Monoclinic Y3Ni4Zn2 from first principles

This crystal was modelled from Sc3Pd4Zn2 (C2/m) by replacing Pd by Ni, then replacing Sc by Y.

Method
r2SCAN: meta-GGA DFT (our DFT code), gave the structure
HSE06: hybrid DFT (our DFT code), relaxed for itself
PBEsol: plane-wave DFT (our DFT code), relaxed for itself

Computing times, on virtual CPUs of a shared AMD EPYC server
Method | k-points | One run
r2SCAN (our DFT code) | 9×9×5 | 1.9 min on 1 CPU
PBEsol (our DFT code) | 9×9×5 | 80 s on 1 CPU
r2SCAN+rVV10 (our DFT code) | 9×9×5 | 93 s on 1 CPU
mBEEF (VASP) | 9×9×5 | not given
HSE06 (our DFT code) | 9×9×5 | 2.5 min on 12 CPUs
One run is the wall time to compute the 9-atom cell from scratch, at fixed geometry with those k-points, plus any analysis of its bands, orbitals and charges, which differs between methods.

A machine-learned potential finds that this structure, once disturbed, distorts and gains at least 70 meV per atom. The properties listed below are for a state with no moment on Ni. HSE06 tends to make a metal's bands too wide and its moments too large, so a GGA is often nearer to measurement. The density of states is a broadened average over interpolated bands, and can be 20% or more from the value at the Fermi level itself.

Structure
The crystal is monoclinic (C2/m). Its primitive cell in JSON:
{"lattice_angstrom": [[4.0837, -2.3117, 0.026], [4.0837, 2.3117, 0.026], [-1.3044, 0.0, 8.123]], "species": ["Y", "Y", "Y", "Zn", "Zn", "Ni", "Ni", "Ni", "Ni"], "fractional": [[0.0, 0.0, 0.0], [0.3725, 0.3725, 0.2578], [0.6275, 0.6275, 0.7422], [0.2737, 0.2737, 0.5995], [0.7263, 0.7263, 0.4005], [0.055, 0.055, 0.3688], [0.945, 0.945, 0.6312], [0.3165, 0.3165, 0.9005], [0.6835, 0.6835, 0.0995]]}

Stability
At 0 K, the machine-learned potential MACE-MPA-0 finds almost no stiffness against one strain.

Properties
Property | Method and value
Formation energy (eV/atom) | r2SCAN gives −0.305, HSE06 gives −0.330, PBEsol gives −0.326
Volume per atom (Å³) | r2SCAN gives 17.06, HSE06 gives 17.26, PBEsol gives 16.61
Density of states at E_F (states/eV per atom) | r2SCAN gives 0.56, HSE06 gives 0.43, PBEsol gives 0.57

It has no band gap in r2SCAN, and the states at the Fermi level are mainly Ni d and Y d. It has none in HSE06 either.